Relaxed structures: BaLaPd2As2

In BaLaPd2As2, every Ba atom was replaced by Ca or Eu. Each began in the structure of BaLaPd2As2, and the atoms and the lattice relaxed within its symmetry.

BaLaPd2As2 (P-3m1), relaxed in PBEsol (VASP):
{"group": "P-3m1", "cell": {"a": 4.335, "c": 8.661}, "sites": [["As", "2d", "1/3", "2/3", 0.7273], ["Ba", "1a", 0, 0, 0], ["La", "1b", 0, 0, 0.5], ["Pd", "2d", "1/3", "2/3", 0.2671]]}

BaLaPd2As2 (P-3m1), relaxed in MS-PBEl (VASP):
{"group": "P-3m1", "cell": {"a": 4.361, "c": 8.85}, "sites": [["As", "2d", "1/3", "2/3", 0.7281], ["Ba", "1a", 0, 0, 0], ["La", "1b", 0, 0, 0.5], ["Pd", "2d", "1/3", "2/3", 0.2701]]}

CaLaPd2As2 (P-3m1), relaxed in MS-PBEl (VASP):
{"group": "P-3m1", "cell": {"a": 4.298, "c": 8.267}, "sites": [["As", "2d", "1/3", "2/3", 0.7456], ["Ca", "1a", 0, 0, 0], ["La", "1b", 0, 0, 0.5], ["Pd", "2d", "1/3", "2/3", 0.2448]]}

CaLaPd2As2 (P-3m1), held on the lattice of BaLaPd2As2, relaxed in PBEsol (VASP):
{"group": "P-3m1", "cell": {"a": 4.335, "c": 8.66}, "sites": [["As", "2d", "1/3", "2/3", 0.7412], ["Ca", "1a", 0, 0, 0], ["La", "1b", 0, 0, 0.5], ["Pd", "2d", "1/3", "2/3", 0.2492]]}

CaLaPd2As2 (P-3m1), held on the lattice of BaLaPd2As2, relaxed in r2SCAN (VASP):
{"group": "P-3m1", "cell": {"a": 4.381, "c": 8.781}, "sites": [["As", "2d", "1/3", "2/3", 0.7432], ["Ca", "1a", 0, 0, 0], ["La", "1b", 0, 0, 0.5], ["Pd", "2d", "1/3", "2/3", 0.2503]]}

CaLaPd2As2 (P-3m1), held on the lattice of BaLaPd2As2, relaxed in MS-PBEl (VASP):
{"group": "P-3m1", "cell": {"a": 4.361, "c": 8.85}, "sites": [["As", "2d", "1/3", "2/3", 0.7413], ["Ca", "1a", 0, 0, 0], ["La", "1b", 0, 0, 0.5], ["Pd", "2d", "1/3", "2/3", 0.2529]]}
